Computed properties of Pt4AgTi5 (Pmmm)

This crystal was modelled from Pt4AgCu5 (Pmmm) by replacing Cu by Ti.

How was it computed?
Our DFT code relaxed the cell in r2SCAN, with our DFT code's soft PAW datasets, plane waves to 500 eV, Gaussian smearing of 0.1 eV. A copy was also relaxed with the hybrid HSE06 (our DFT code), PBEsol (our DFT code) and the machine-learned potential MACE-MPA-0.

Computing times, on virtual CPUs of a shared AMD EPYC server
Method | k-points | One run
r2SCAN (our DFT code) | 13×10×3 | 90 s on 1 CPU
PBEsol (our DFT code) | 13×10×3 | 68 s on 1 CPU
revTPSS (VASP) | 13×10×3 | not given
MS-PBEl (VASP) | 13×10×3 | not given
HSE06 (our DFT code) | 12×10×3 | 47 s on 12 CPUs
HISS (our DFT code) | 12×10×3 | 59 s on 12 CPUs
MACE-MPA-0 | n/a | under 1 s on 1 CPU
One run is the wall time to compute the 10-atom cell from scratch, at fixed geometry with those k-points, plus any analysis of its bands, orbitals and charges, which differs between methods.

HSE06 tends to make a metal's bands too wide and its moments too large, so a GGA is often nearer to measurement. The density of states is a broadened average over interpolated bands, and can be 20% or more from the value at the Fermi level itself.

Where are the atoms?
The crystal is orthorhombic, Pmmm (No. 47), with a = 2.807 Å, b = 3.928 Å, c = 14.082 Å. Its sites are Ti 1f (1/2, 1/2, 0), 2t (1/2, 1/2, 0.1955), 2t (1/2, 1/2, 0.3912); Ag 1c (0, 0, 1/2); Pt 2q (0, 0, 0.0989), 2q (0, 0, 0.2986).

What does the calculation predict?
Property | r2SCAN | HSE06 | PBEsol | MACE-MPA-0
Formation energy (eV/atom) | −0.749 | −0.749 | −0.735 | −0.710
Volume per atom (Å³) | 15.53 | 15.46 | 15.19 | 15.90
Bulk modulus (GPa) | n/a | n/a | 195 | 175
Density of states within 0.4 eV of E_F (states/eV per atom) | 0.99 | 0.69 | 1.00 | n/a
Shear modulus (GPa) | n/a | n/a | 83 | 55
Debye temperature from elasticity (K) | n/a | n/a | 349 | 289

It has no band gap in r2SCAN, and the states at the Fermi level are mainly Ti d. It has none in HSE06 or HISS either. The force field EAM disagrees on the shear modulus, giving 33 GPa.

What is known of its stability?
At 0 K, r2SCAN finds no imaginary vibration at the zone centre.